Relaxed structures from a DFT study of interstitial Al in C (Fd-3m)

They can include metastable forms and reference structures, such as a clean host or a free molecule. Learned potentials proposed many of the starting structures, and made any amorphous part.

A periodic cell (AlC128, charge +3), relaxed in r2SCAN with forces of up to 0.19 eV/Å left:
129
Lattice="7.1195 -7.1195 0 7.1195 0 7.1195 0 -7.1195 7.1195" pbc="T T T"
C 4.894 -3.999 1.349
C 3.115 -2.226 1.334
C 1.337 -0.449 1.335
C 6.683 -5.788 1.352
C 7.563 -8.453 2.227
C 5.784 -6.675 2.234
C 4.004 -4.896 2.233
C 2.227 -3.117 2.226
C 6.675 -7.564 3.117
C 4.895 -5.785 3.119
C 8.439 -5.787 3.108
C 3.118 -4.007 3.116
C 6.672 -4.007 3.117
C 1.337 -2.225 3.112
C 4.893 -2.24 3.108
C 3.066 -0.495 3.065
C 7.582 -10.217 4.006
C 9.327 -8.471 4.007
C 5.784 -8.446 4.005
C 4.005 -6.674 4.006
C 7.555 -6.675 4.005
C 2.233 -4.895 4.005
C 5.782 -4.896 4.006
C 4.004 -3.123 4.005
C 6.683 -9.329 4.892
C 4.895 -7.561 4.895
C 8.439 -7.573 4.893
C 3.12 -5.785 4.895
C 6.67 -5.785 4.895
C 10.101 -5.786 4.895
C 1.352 -3.997 4.892
C 4.895 -4.01 4.895
C 8.439 -3.998 4.897
C 3.108 -2.241 4.893
C 6.683 -2.24 4.898
C 4.893 -0.579 4.901
C 7.599 -11.999 5.799
C 5.798 -10.2 5.797
C 9.344 -10.236 5.787
C 7.561 -8.453 5.787
C 11.106 -8.491 5.801
C 4.004 -8.447 5.784
C 2.232 -6.675 5.785
C 5.782 -6.674 5.784
C 9.307 -6.691 5.8
C 4.005 -4.896 5.783
C 7.555 -4.895 5.785
C 5.784 -3.124 5.785
C 6.677 -11.123 6.677
C 4.894 -9.331 6.681
C 8.453 -9.345 6.674
C 3.118 -7.564 6.673
C 6.672 -7.563 6.673
C 10.23 -7.57 6.679
C 1.352 -5.788 6.682
C 4.895 -5.785 6.67
C 8.439 -5.783 6.683
C 3.117 -4.007 6.672
C 6.675 -4.006 6.673
C 10.188 -3.958 6.723
C 4.898 -2.242 6.683
C 8.457 -2.226 6.678
C 6.727 -0.496 6.727
C 12.018 -5.794 6.807
C 7.582 -13.793 7.583
C 5.798 -12.002 7.6
C 9.344 -12.011 7.563
C 4.006 -10.22 7.58
C 7.564 -10.232 7.568
C 11.119 -10.236 7.563
C 2.227 -8.453 7.563
C 5.785 -8.454 7.563
C 9.338 -8.458 7.568
C 12.901 -8.473 7.583
C 4.004 -6.675 7.556
C 7.561 -6.678 7.563
C 11.107 -6.692 7.6
C 5.784 -4.895 7.556
C 9.328 -4.898 7.581
C 7.564 -3.118 7.562
C 4.893 -7.572 8.439
C 3.108 -5.787 8.438
C 6.683 -5.782 8.439
C 4.898 -3.997 8.437
C 8.454 -11.125 8.454
C 6.673 -9.345 8.455
C 10.234 -9.345 8.455
C 8.453 -7.564 8.456
C 12.018 -7.574 8.472
C 10.228 -5.784 8.47
C 8.457 -4.002 8.454
C 6.681 -2.225 8.454
C 9.327 -13.792 9.328
C 7.561 -12.012 9.347
C 11.107 -11.998 9.308
C 5.785 -10.236 9.346
C 9.338 -10.231 9.341
C 12.902 -10.216 9.326
C 4.005 -8.471 9.328
C 7.564 -8.457 9.342
C 11.119 -8.454 9.346
C 5.797 -6.688 9.309
C 9.344 -6.678 9.346
C 7.582 -4.896 9.327
C 4.894 -5.779 10.099
C 10.23 -11.121 10.23
C 8.453 -9.344 10.235
C 12.018 -9.328 10.226
C 6.676 -7.566 10.233
C 10.236 -7.563 10.237
C 8.471 -5.782 10.227
C 6.728 -3.953 10.183
C 11.015 -13.896 11.024
C 13.007 -11.903 11.019
C 9.307 -11.999 11.109
C 7.561 -10.236 11.122
C 11.108 -10.2 11.107
C 5.797 -8.489 11.112
C 9.344 -8.453 11.122
C 7.598 -6.689 11.111
Al 12.019 -12.907 12.01
C 12.017 -10.993 12.007
C 10.228 -9.329 12.015
C 8.47 -7.572 12.017
C 6.808 -5.782 12.014
C 9.328 -10.219 12.901
C 7.581 -8.472 12.903
C 13.004 -13.898 13.018
C 11.02 -11.918 13.004

A periodic cell (AlC128, charge -3), relaxed in r2SCAN with forces of up to 0.23 eV/Å left:
129
Lattice="7.1195 -7.1195 0 7.1195 0 7.1195 0 -7.1195 7.1195" pbc="T T T"
C 4.905 -3.995 1.339
C 3.107 -2.266 1.299
C 1.328 -0.449 1.332
C 6.705 -5.77 1.367
C 7.553 -8.464 2.224
C 5.794 -6.671 2.234
C 4.009 -4.894 2.223
C 2.21 -3.13 2.221
C 2.999 -0.584 2.989
C 6.679 -7.563 3.12
C 4.9 -5.783 3.116
C 8.464 -5.785 3.116
C 3.113 -4.016 3.111
C 6.682 -4.004 3.114
C 4.904 -2.281 3.069
C 1.319 -2.238 3.12
C 7.576 -10.221 4.004
C 9.305 -8.486 3.976
C 5.788 -8.447 4.011
C 4.007 -6.671 4.006
C 7.572 -6.669 4.005
C 2.227 -4.891 4.01
C 5.787 -4.894 4.005
C 4.002 -3.134 3.991
C 4.743 -0.676 4.629
C 6.687 -9.323 4.911
C 4.897 -7.56 4.898
C 8.474 -7.546 4.886
C 3.116 -5.783 4.897
C 6.677 -5.781 4.896
C 1.363 -3.985 4.912
C 4.894 -4.008 4.891
C 8.426 -3.976 4.884
C 3.095 -2.247 4.886
C 6.672 -2.225 4.881
C 10.083 -5.574 5.012
C 11.109 -8.475 5.719
C 7.649 -11.973 5.836
C 5.781 -10.178 5.839
C 9.352 -10.23 5.782
C 4.003 -8.447 5.787
C 7.582 -8.431 5.783
C 2.227 -6.669 5.792
C 5.787 -6.67 5.786
C 9.341 -6.621 5.79
C 4.008 -4.895 5.786
C 7.554 -4.885 5.788
C 5.781 -3.112 5.779
C 10.269 -7.532 6.638
C 6.699 -11.085 6.715
C 4.901 -9.324 6.695
C 8.475 -9.326 6.675
C 3.113 -7.565 6.669
C 6.683 -7.559 6.676
C 1.369 -5.771 6.703
C 4.893 -5.788 6.675
C 8.44 -5.781 6.691
C 3.123 -4.002 6.681
C 6.662 -4.005 6.678
C 10.2 -3.94 6.712
C 4.894 -2.217 6.655
C 8.43 -2.208 6.667
C 6.717 -0.448 6.7
C 12.199 -5.826 6.828
C 7.593 -13.807 7.59
C 5.815 -11.977 7.621
C 9.354 -12.017 7.573
C 3.998 -10.23 7.571
C 7.584 -10.211 7.581
C 11.135 -10.236 7.569
C 2.211 -8.461 7.555
C 5.784 -8.463 7.55
C 12.907 -8.456 7.559
C 9.37 -8.429 7.551
C 4.002 -6.687 7.553
C 7.559 -6.663 7.573
C 11.176 -6.665 7.566
C 5.779 -4.904 7.575
C 9.331 -4.881 7.58
C 7.55 -3.116 7.569
C 4.902 -7.605 8.407
C 3.095 -5.793 8.441
C 10.25 -5.777 8.447
C 8.472 -11.117 8.466
C 6.685 -9.337 8.458
C 10.248 -9.336 8.451
C 8.466 -7.556 8.45
C 12.022 -7.569 8.463
C 6.667 -5.802 8.463
C 4.889 -4.034 8.477
C 8.433 -4.018 8.469
C 6.658 -2.236 8.461
C 9.31 -13.824 9.321
C 11.103 -12.086 9.343
C 5.784 -10.253 9.328
C 3.966 -8.53 9.273
C 11.133 -8.45 9.347
C 7.575 -8.446 9.347
C 5.771 -6.723 9.287
C 9.348 -6.665 9.343
C 7.584 -12.014 9.364
C 12.894 -10.252 9.365
C 9.362 -10.23 9.352
C 7.538 -4.904 9.364
C 4.725 -6.069 10.029
C 10.248 -11.139 10.24
C 8.461 -9.339 10.234
C 12.014 -9.337 10.236
C 6.67 -7.567 10.232
C 10.237 -7.558 10.234
C 8.446 -5.783 10.243
C 6.675 -3.992 10.287
C 4.004 -7.062 10.774
C 9.31 -11.985 11.124
C 7.552 -10.22 11.129
C 11.135 -10.21 11.124
C 5.786 -8.525 11.077
C 9.34 -8.441 11.128
C 7.547 -6.653 11.149
C 13.08 -11.787 11.363
Al 11.908 -13.079 11.905
C 10.229 -9.328 12.017
C 8.445 -7.553 12.018
C 12.033 -11.004 12.069
C 6.795 -5.691 12.13
C 10.92 -11.818 12.879
C 9.311 -10.197 12.918
C 7.552 -8.452 12.903
C 13.126 -13.637 13.147

A periodic cell (AlC128, net moment 1 μB), relaxed in r2SCAN with forces of up to 0.23 eV/Å left:
129
Lattice="7.1195 -7.1195 0 7.1195 0 7.1195 0 -7.1195 7.1195" pbc="T T T"
C 3.102 -2.25 1.31
C 1.317 -0.444 1.33
C 6.689 -5.774 1.36
C 4.9 -3.991 1.354
C 7.548 -8.456 2.224
C 5.787 -6.669 2.235
C 4.004 -4.893 2.232
C 2.211 -3.122 2.226
C 2.994 -0.549 3.011
C 6.675 -7.56 3.121
C 4.897 -5.782 3.121
C 8.464 -5.786 3.132
C 3.111 -4.011 3.115
C 6.684 -4.005 3.121
C 4.904 -2.277 3.07
C 1.317 -2.231 3.117
C 7.578 -10.214 4.008
C 9.306 -8.476 3.988
C 5.787 -8.445 4.011
C 4.005 -6.671 4.009
C 7.566 -6.668 4.012
C 2.226 -4.891 4.011
C 5.787 -4.894 4.009
C 4 -3.131 3.993
C 4.77 -0.687 4.636
C 6.69 -9.32 4.906
C 4.897 -7.559 4.898
C 8.465 -7.548 4.894
C 3.118 -5.782 4.898
C 6.677 -5.78 4.9
C 1.357 -3.986 4.907
C 4.895 -4.007 4.892
C 8.437 -3.981 4.897
C 3.089 -2.249 4.883
C 6.683 -2.232 4.886
C 10.118 -5.64 5.039
C 11.099 -8.48 5.726
C 7.628 -11.972 5.827
C 5.801 -10.18 5.83
C 9.348 -10.232 5.784
C 4.004 -8.448 5.786
C 7.58 -8.434 5.788
C 2.226 -6.668 5.789
C 5.787 -6.671 5.786
C 9.334 -6.64 5.812
C 4.007 -4.894 5.786
C 7.558 -4.887 5.793
C 5.783 -3.113 5.78
C 6.699 -11.093 6.706
C 4.9 -9.326 6.689
C 8.471 -9.331 6.678
C 3.111 -7.566 6.668
C 6.684 -7.558 6.675
C 10.253 -7.547 6.652
C 1.356 -5.773 6.694
C 4.895 -5.788 6.673
C 8.437 -5.783 6.699
C 3.121 -4.003 6.677
C 6.666 -4.003 6.677
C 10.209 -3.94 6.74
C 4.892 -2.216 6.654
C 8.435 -2.209 6.675
C 6.689 -0.428 6.702
C 12.046 -5.724 6.785
C 5.792 -8.464 7.548
C 4 -6.687 7.549
C 7.578 -13.792 7.586
C 5.801 -11.969 7.619
C 9.348 -12.015 7.567
C 3.997 -10.215 7.584
C 7.585 -10.216 7.583
C 11.129 -10.235 7.564
C 2.211 -8.454 7.559
C 9.365 -8.445 7.561
C 12.895 -8.447 7.559
C 7.566 -6.667 7.572
C 11.131 -6.665 7.58
C 5.783 -4.9 7.567
C 9.325 -4.882 7.591
C 7.549 -3.112 7.568
C 4.904 -7.61 8.402
C 3.089 -5.797 8.43
C 6.682 -5.793 8.449
C 8.47 -11.121 8.468
C 6.687 -9.34 8.459
C 10.248 -9.343 8.457
C 8.468 -7.561 8.454
C 12.018 -7.56 8.462
C 10.231 -5.778 8.466
C 4.892 -4.026 8.464
C 8.436 -4.005 8.47
C 6.659 -2.225 8.455
C 9.306 -13.811 9.323
C 11.1 -12.073 9.32
C 5.792 -10.251 9.336
C 3.977 -8.523 9.276
C 7.583 -8.453 9.347
C 5.815 -6.723 9.271
C 7.58 -12.011 9.364
C 9.364 -10.238 9.354
C 12.895 -10.24 9.352
C 11.127 -8.449 9.35
C 9.344 -6.669 9.352
C 7.551 -4.897 9.358
C 4.77 -6.044 9.993
C 8.468 -9.345 10.239
C 12.018 -9.337 10.239
C 6.686 -7.573 10.227
C 10.236 -7.56 10.239
C 8.452 -5.78 10.244
C 10.253 -11.146 10.252
C 6.689 -3.978 10.252
C 4.074 -7.068 10.732
C 7.566 -10.228 11.133
C 11.13 -10.219 11.134
C 5.815 -8.529 11.077
C 9.344 -8.447 11.13
C 7.565 -6.662 11.138
C 9.333 -11.987 11.159
C 13.048 -11.844 11.255
Al 11.876 -13.052 11.866
C 10.231 -9.334 12.021
C 8.452 -7.556 12.02
C 12.046 -11.015 12.075
C 6.777 -5.707 12.092
C 9.325 -10.209 12.918
C 7.55 -8.441 12.902
C 11.054 -11.89 13.03
C 13.048 -13.664 13.073

A periodic cell (AlC128, charge -1), relaxed in r2SCAN with forces of up to 0.16 eV/Å left:
129
Lattice="7.1195 -7.1195 0 7.1195 0 7.1195 0 -7.1195 7.1195" pbc="T T T"
C 6.681 -5.779 1.366
C 4.916 -3.996 1.361
C 3.128 -2.216 1.358
C 1.34 -0.441 1.365
C 5.782 -6.677 2.244
C 4.005 -4.891 2.231
C 2.23 -3.119 2.236
C 7.557 -8.459 2.251
C 6.669 -7.601 3.121
C 8.469 -5.88 3.091
C 4.881 -5.773 3.114
C 3.121 -4.004 3.128
C 1.34 -2.234 3.13
C 4.913 -2.233 3.141
C 3.143 -0.479 3.119
C 6.708 -4.01 3.172
C 7.565 -10.236 4.021
C 5.765 -8.471 4.026
C 9.354 -8.475 4.019
C 3.988 -6.665 4.011
C 7.543 -6.74 3.987
C 2.224 -4.888 4.017
C 5.777 -4.912 4.014
C 4.015 -3.123 4.026
C 6.571 -5.915 4.779
C 10.416 -5.929 4.816
C 6.677 -9.346 4.915
C 4.852 -7.587 4.908
C 8.474 -7.585 4.912
C 3.111 -5.774 4.91
C 1.338 -4.001 4.912
C 4.904 -4.007 4.923
C 3.126 -2.236 4.915
C 6.657 -2.181 4.923
C 4.936 -0.469 4.907
C 8.749 -4.802 5.139
C 8.366 -3.575 5.088
C 9.511 -6.74 5.739
C 7.569 -12.008 5.805
C 5.793 -10.23 5.805
C 9.345 -10.234 5.806
C 7.565 -8.458 5.811
C 11.141 -8.469 5.808
C 3.995 -8.441 5.806
C 2.223 -6.658 5.807
C 5.72 -6.734 5.761
C 3.998 -4.887 5.805
C 5.767 -3.086 5.824
C 9.013 -5.513 6.311
Al 7.279 -5.412 6.334
C 6.685 -11.119 6.698
C 4.901 -9.336 6.696
C 8.456 -9.345 6.697
C 6.629 -7.612 6.713
C 10.273 -7.589 6.689
C 3.113 -7.545 6.705
C 1.337 -5.774 6.7
C 4.871 -5.776 6.693
C 12.034 -5.775 6.69
C 3.11 -4 6.701
C 10.307 -3.908 6.699
C 4.883 -2.212 6.698
C 6.674 -0.42 6.706
C 6.579 -3.854 6.812
C 8.457 -2.122 6.775
C 9.45 -4.826 7.532
C 7.567 -13.781 7.596
C 5.797 -12.008 7.589
C 9.343 -12.011 7.592
C 4.045 -10.199 7.588
C 7.569 -10.235 7.593
C 11.103 -10.224 7.598
C 5.766 -8.479 7.582
C 2.223 -8.408 7.625
C 9.338 -8.446 7.579
C 12.9 -8.442 7.593
C 4.002 -6.668 7.588
C 11.137 -6.672 7.577
C 5.717 -4.842 7.641
C 7.544 -3.057 7.63
C 7.436 -6.758 7.652
C 8.431 -7.541 8.447
C 10.247 -5.763 8.446
C 8.458 -3.998 8.449
C 8.455 -11.128 8.489
C 6.681 -9.347 8.481
C 10.217 -9.341 8.488
C 4.894 -7.57 8.474
C 12.013 -7.558 8.476
C 3.112 -5.789 8.478
C 6.634 -5.806 8.506
C 4.847 -3.998 8.516
C 6.669 -2.201 8.506
C 9.348 -13.833 9.342
C 9.333 -6.65 9.332
C 7.564 -4.896 9.347
C 7.585 -12.027 9.384
C 11.105 -12.019 9.387
C 5.81 -10.243 9.382
C 9.325 -10.244 9.393
C 12.883 -10.228 9.383
C 4.016 -8.472 9.362
C 7.574 -8.441 9.358
C 11.11 -8.449 9.367
C 5.774 -6.672 9.373
C 8.446 -9.309 10.248
C 10.221 -7.543 10.238
C 4.918 -5.799 10.243
C 8.456 -5.772 10.239
C 6.679 -4.003 10.246
C 10.201 -11.169 10.294
C 11.987 -9.352 10.269
C 6.681 -7.559 10.254
C 11.227 -13.865 11.095
C 9.43 -12.281 11.082
C 12.918 -12.012 11.133
C 9.339 -8.423 11.14
C 7.569 -6.661 11.137
C 11.091 -10.248 11.174
C 7.56 -10.147 11.162
C 5.797 -8.452 11.154
C 12.039 -11.119 12.026
C 8.452 -7.539 12.037
C 6.685 -5.776 12.03
C 10.228 -9.296 12.058
C 12.917 -13.787 12.923
C 11.184 -12.008 12.887
C 7.558 -8.41 12.946
C 9.342 -10.044 13.032

A periodic cell (AlC128, charge -3), relaxed in r2SCAN with forces of up to 0.11 eV/Å left:
129
Lattice="7.1195 -7.1195 0 7.1195 0 7.1195 0 -7.1195 7.1195" pbc="T T T"
C 6.685 -5.776 1.374
C 4.918 -3.993 1.363
C 3.124 -2.222 1.355
C 1.341 -0.446 1.363
C 5.784 -6.674 2.249
C 4.006 -4.892 2.234
C 2.224 -3.124 2.233
C 7.556 -8.457 2.253
C 6.675 -7.593 3.125
C 8.492 -5.86 3.093
C 4.877 -5.769 3.117
C 3.119 -4.005 3.127
C 1.341 -2.233 3.131
C 4.911 -2.233 3.145
C 3.144 -0.479 3.118
C 6.707 -4.012 3.184
C 7.564 -10.233 4.023
C 5.766 -8.466 4.027
C 9.35 -8.469 4.02
C 3.981 -6.669 4.01
C 7.55 -6.717 4.001
C 2.22 -4.89 4.016
C 5.765 -4.92 4.023
C 4.01 -3.122 4.029
C 6.521 -5.937 4.785
C 10.434 -5.931 4.809
C 6.679 -9.339 4.918
C 4.845 -7.588 4.913
C 8.474 -7.571 4.916
C 3.105 -5.777 4.911
C 1.337 -4 4.914
C 4.894 -4.012 4.929
C 3.123 -2.233 4.916
C 6.655 -2.189 4.928
C 4.94 -0.474 4.907
C 8.776 -4.85 5.081
C 8.292 -3.612 5.153
C 7.57 -12.007 5.807
C 5.795 -10.227 5.805
C 9.341 -10.231 5.809
C 11.142 -8.47 5.813
C 3.992 -8.448 5.798
C 7.563 -8.445 5.813
C 2.22 -6.663 5.807
C 5.705 -6.728 5.762
C 9.513 -6.743 5.75
C 3.993 -4.89 5.808
C 5.754 -3.097 5.842
Al 7.38 -5.257 6.178
C 9.054 -5.538 6.332
C 6.686 -11.117 6.701
C 4.902 -9.336 6.695
C 8.453 -9.336 6.698
C 3.109 -7.553 6.701
C 6.626 -7.586 6.713
C 10.28 -7.592 6.691
C 1.336 -5.776 6.702
C 4.865 -5.78 6.696
C 12.041 -5.773 6.691
C 3.104 -4 6.704
C 10.312 -3.915 6.693
C 4.877 -2.215 6.702
C 6.677 -0.427 6.708
C 8.459 -2.144 6.757
C 6.525 -3.873 6.862
C 9.484 -4.839 7.517
C 7.567 -13.784 7.598
C 5.802 -12.008 7.594
C 9.34 -12.011 7.597
C 4.044 -10.199 7.583
C 7.571 -10.23 7.596
C 11.095 -10.223 7.604
C 5.767 -8.472 7.578
C 2.217 -8.419 7.617
C 9.334 -8.437 7.579
C 12.9 -8.446 7.596
C 3.996 -6.671 7.586
C 7.404 -6.715 7.625
C 11.142 -6.671 7.577
C 7.536 -3.074 7.631
C 5.701 -4.848 7.654
C 8.414 -7.514 8.428
C 10.258 -5.757 8.447
C 8.456 -11.125 8.495
C 6.68 -9.342 8.482
C 10.211 -9.337 8.492
C 4.891 -7.571 8.474
C 12.017 -7.556 8.478
C 3.112 -5.791 8.479
C 6.622 -5.801 8.496
C 4.838 -4.005 8.521
C 8.452 -4.009 8.451
C 6.673 -2.206 8.508
C 9.348 -13.833 9.34
C 9.332 -6.643 9.324
C 7.555 -4.896 9.344
C 7.589 -12.02 9.395
C 11.108 -12.014 9.387
C 5.812 -10.244 9.387
C 9.331 -10.245 9.4
C 12.882 -10.229 9.384
C 4.012 -8.476 9.361
C 7.576 -8.436 9.357
C 11.11 -8.447 9.368
C 5.776 -6.671 9.375
C 10.214 -7.543 10.234
C 4.922 -5.804 10.246
C 8.452 -5.772 10.236
C 6.678 -4.005 10.248
C 10.232 -11.163 10.285
C 8.439 -9.321 10.257
C 11.992 -9.349 10.269
C 6.68 -7.561 10.254
C 11.237 -13.873 11.097
C 9.502 -12.267 11.072
C 12.92 -12.014 11.135
C 9.338 -8.431 11.136
C 7.57 -6.666 11.138
C 7.546 -10.156 11.196
C 11.104 -10.243 11.169
C 5.795 -8.454 11.158
C 12.044 -11.122 12.027
C 10.238 -9.304 12.047
C 8.451 -7.547 12.038
C 6.686 -5.779 12.031
C 12.92 -13.791 12.925
C 11.192 -12.01 12.888
C 7.559 -8.421 12.944
C 9.339 -10.063 12.99

A periodic cell (AlC280, charge -1), relaxed in r2SCAN:
281
Lattice="0 -7.1195 10.6792 -7.1195 -10.6792 0 10.6792 0 -7.1195" pbc="T T T"
C 9.355 -1.362 -6.683
C 3.307 -9.499 -5.898
C 4.919 -7.562 -5.79
C 6.677 -5.781 -5.781
C 8.455 -4.006 -5.78
C 8.475 -0.47 -5.792
C 2.403 -10.307 -4.97
C 4.067 -8.45 -4.933
C 5.797 -6.663 -4.894
C 7.567 -4.891 -4.892
C 5.787 -3.115 -4.893
C 9.348 -3.119 -4.892
C 7.565 -1.344 -4.888
C 1.905 -9.074 -4.396
C 3.162 -11.158 -4.012
C 4.914 -9.341 -4.013
C 6.681 -7.559 -4.004
C 3.191 -7.459 -3.995
C 4.923 -5.753 -3.999
C 6.684 -3.998 -4.001
C 4.873 -2.247 -4
C 8.458 -2.226 -4.003
C 6.617 -0.505 -3.985
C 2.335 -8.386 -3.163
C 2.226 -12.009 -3.124
C 4.022 -10.237 -3.123
C 5.792 -8.448 -3.116
C 7.569 -6.672 -3.113
C 0.425 -6.614 -3.066
C 4.051 -6.623 -3.107
C 5.803 -4.881 -3.11
C 2.222 -4.837 -3.059
C 3.999 -3.119 -3.106
C 7.57 -3.115 -3.111
C 5.749 -1.375 -3.115
C 0.299 -10.328 -3.035
C 3.11 -12.904 -2.227
C -2.237 -11.135 -2.22
C 1.309 -11.116 -2.242
C 4.899 -11.126 -2.228
C -0.503 -9.37 -2.178
C 3.13 -9.331 -2.248
C 1.334 -7.558 -2.247
C 4.908 -7.55 -2.223
C -0.45 -5.751 -2.186
C 3.124 -5.763 -2.209
C 6.683 -5.782 -2.221
C 1.337 -3.975 -2.189
C 4.9 -4.004 -2.216
C 8.458 -4.007 -2.222
C 3.115 -2.226 -2.216
C 6.671 -2.235 -2.22
C 2.213 -10.223 -1.362
C 2.226 -13.798 -1.332
C 0.446 -12.024 -1.327
C 3.999 -12.014 -1.34
C -1.373 -10.237 -1.302
C 5.78 -10.233 -1.337
C -3.137 -8.452 -1.316
C 0.438 -8.461 -1.346
C 4.01 -8.451 -1.341
C 7.564 -8.456 -1.336
C -1.347 -6.663 -1.317
C 2.226 -6.674 -1.34
C 5.793 -6.674 -1.331
C 0.44 -4.875 -1.309
C 4.014 -4.891 -1.321
C 7.571 -4.898 -1.331
C 2.231 -3.107 -1.315
C 5.791 -3.122 -1.326
C 4.008 -1.343 -1.33
C 3.104 -11.123 -0.458
C 1.33 -9.341 -0.459
C 4.891 -9.344 -0.451
C 3.114 -7.564 -0.452
C 3.114 -14.691 -0.444
C 1.332 -12.914 -0.438
C 4.886 -12.907 -0.446
C -3.99 -11.136 -0.444
C -0.452 -11.129 -0.438
C -2.246 -9.348 -0.424
C -4.014 -7.565 -0.438
C -0.45 -7.564 -0.447
C 6.676 -7.568 -0.446
C -2.232 -5.781 -0.435
C 1.334 -5.784 -0.443
C 4.901 -5.787 -0.438
C 8.457 -5.792 -0.444
C -0.444 -4 -0.43
C 3.124 -4.006 -0.433
C 6.681 -4.013 -0.437
C 1.349 -2.234 -0.435
C 4.903 -2.231 -0.439
C 3.999 -13.801 0.448
C 2.219 -12.019 0.444
C 5.77 -12.016 0.446
C -6.554 -10.321 0.379
C 0.443 -10.231 0.437
C 3.994 -10.235 0.436
C -4.882 -8.458 0.439
C -1.34 -8.454 0.447
C 2.221 -8.454 0.435
C 5.782 -8.462 0.44
C -3.118 -6.672 0.449
C 0.442 -6.676 0.443
C 4.005 -6.68 0.441
C 7.57 -6.689 0.442
C 2.227 -4.901 0.446
C 9.348 -4.906 0.447
C 0.449 -13.805 0.457
C -1.331 -12.022 0.454
C -3.117 -10.239 0.458
C -1.338 -4.892 0.452
C 5.795 -4.905 0.454
C 0.452 -3.121 0.454
C 4.023 -3.127 0.455
C 2.26 -1.363 0.45
C 1.338 -14.701 1.346
C -3.981 -12.924 1.339
C -0.439 -12.91 1.344
C 3.107 -12.916 1.344
C -5.727 -11.171 1.323
C -2.222 -11.13 1.342
C 1.33 -11.117 1.326
C 4.88 -11.131 1.332
C 6.668 -9.364 1.322
C -4 -9.348 1.34
C -0.448 -9.342 1.331
C 3.107 -9.345 1.326
C -2.225 -7.562 1.337
C 1.33 -7.566 1.328
C 4.892 -7.572 1.328
C 8.46 -7.604 1.307
C -0.446 -5.786 1.336
C 3.112 -5.79 1.329
C 6.682 -5.798 1.34
C 10.241 -5.808 1.322
C 1.341 -4.013 1.338
C 4.91 -4.016 1.345
C -0.432 -2.239 1.338
C 4.013 -15.595 2.218
C -1.316 -13.807 2.244
C 2.213 -13.815 2.246
C -6.638 -12.046 2.225
C -3.104 -12.026 2.232
C 0.448 -11.999 2.217
C 3.993 -12.022 2.228
C -4.876 -10.246 2.225
C -1.335 -10.232 2.225
C 2.22 -10.231 2.219
C 5.774 -10.247 2.219
C -3.111 -8.453 2.227
C 0.441 -8.454 2.22
C 3.998 -8.46 2.217
C 7.56 -8.491 2.201
C -1.335 -6.674 2.226
C 2.22 -6.68 2.218
C 5.784 -6.692 2.217
C 9.354 -6.74 2.177
C 0.446 -4.899 2.226
C 4.002 -4.908 2.217
C 7.587 -4.921 2.239
C 2.239 -3.131 2.229
C -0.414 -14.697 3.15
C 3.101 -14.737 3.136
C -5.767 -12.924 3.115
C -2.217 -12.911 3.126
C 1.329 -12.871 3.105
C 4.874 -12.915 3.124
C -3.995 -11.131 3.118
C -0.451 -11.116 3.114
C 3.108 -11.119 3.112
C 6.665 -11.131 3.114
C 4.884 -9.357 3.107
C 8.456 -9.363 3.107
C -2.226 -9.342 3.115
C 1.328 -9.342 3.11
C -0.447 -7.565 3.113
C 3.105 -7.57 3.106
C 6.673 -7.619 3.083
C 8.473 -5.897 3.053
C -2.223 -5.783 3.116
C 1.333 -5.789 3.112
C 4.881 -5.791 3.096
C -0.444 -4.009 3.116
C 3.121 -4.017 3.115
C 2.322 -15.85 3.923
C -1.342 -15.603 3.995
C -3.11 -13.805 4.01
C 3.98 -13.81 4.031
C 0.437 -13.701 4.014
C -4.889 -12.021 4.005
C -1.353 -11.991 4.013
C 2.223 -11.991 4.006
C 5.776 -12.019 4.008
C -3.119 -10.228 4.007
C 0.439 -10.228 4.003
C 3.998 -10.237 4.001
C 7.561 -10.243 4.004
C -1.336 -8.453 4.004
C 2.217 -8.459 3.999
C 5.773 -8.482 3.992
C 7.549 -6.751 3.956
C 0.444 -6.677 4.003
C 3.99 -6.687 3.994
C -1.333 -4.897 4.006
C 2.223 -4.902 4.003
C 0.446 -3.121 4.005
C -0.548 -16.611 4.758
C -2.219 -14.691 4.902
C -4.006 -12.909 4.896
C -0.481 -12.854 4.904
C 3.123 -12.848 4.922
C -2.24 -11.112 4.895
C 1.323 -11.11 4.902
C 4.9 -11.113 4.897
C 3.097 -9.356 4.893
C 6.674 -9.351 4.894
C -4.007 -9.339 4.894
C -0.45 -9.342 4.892
C -2.225 -7.565 4.894
C 1.331 -7.568 4.89
C 4.846 -7.613 4.882
C -0.445 -5.788 4.894
C 3.108 -5.792 4.89
C 1.332 -4.01 4.894
C 1.638 -15.481 5.105
C 1.257 -14.25 5.062
C 5.716 -6.751 5.738
C -3.123 -15.577 5.781
C -4.901 -13.798 5.784
C -1.362 -13.763 5.804
C -3.134 -12.004 5.787
C 0.429 -11.975 5.808
C 4.023 -11.982 5.792
C -1.344 -10.229 5.783
C 2.216 -10.233 5.788
C 0.444 -8.457 5.781
C 3.977 -8.483 5.779
C -1.333 -6.679 5.783
C 2.222 -6.682 5.78
C 0.445 -4.901 5.784
C 2.23 -13.597 5.898
Al 0.167 -16.099 6.32
C -2.252 -16.468 6.669
C -4.014 -14.685 6.674
C -2.256 -12.882 6.676
C -4.019 -11.124 6.672
C -0.457 -11.106 6.683
C 3.113 -11.108 6.693
C -2.23 -9.351 6.666
C 1.331 -9.345 6.676
C -0.444 -7.573 6.667
C 3.107 -7.575 6.671
C 1.335 -5.792 6.67
C -0.545 -14.533 6.793
C 1.335 -12.797 6.764
C -1.335 -8.475 7.548
C -3.12 -17.362 7.561
C -4.897 -15.58 7.561
C -1.405 -15.527 7.624
C -3.138 -13.787 7.573
C -1.346 -12.004 7.573
C -3.124 -10.243 7.557
C 0.442 -10.229 7.572
C 2.224 -8.46 7.563
C 0.451 -6.687 7.556
C -4.001 -16.47 8.448
C -0.444 -9.356 8.449
C 1.343 -7.576 8.448
C -5.789 -14.694 8.453
C -2.271 -14.674 8.492
C -4.023 -12.903 8.459
C -2.234 -11.126 8.455
C -4.87 -17.365 9.325
C -3.125 -12.016 9.347
C -1.336 -10.243 9.345
C 0.457 -8.481 9.333
C -4.91 -13.799 9.351
C -5.739 -16.488 10.203
C -0.415 -7.611 10.207
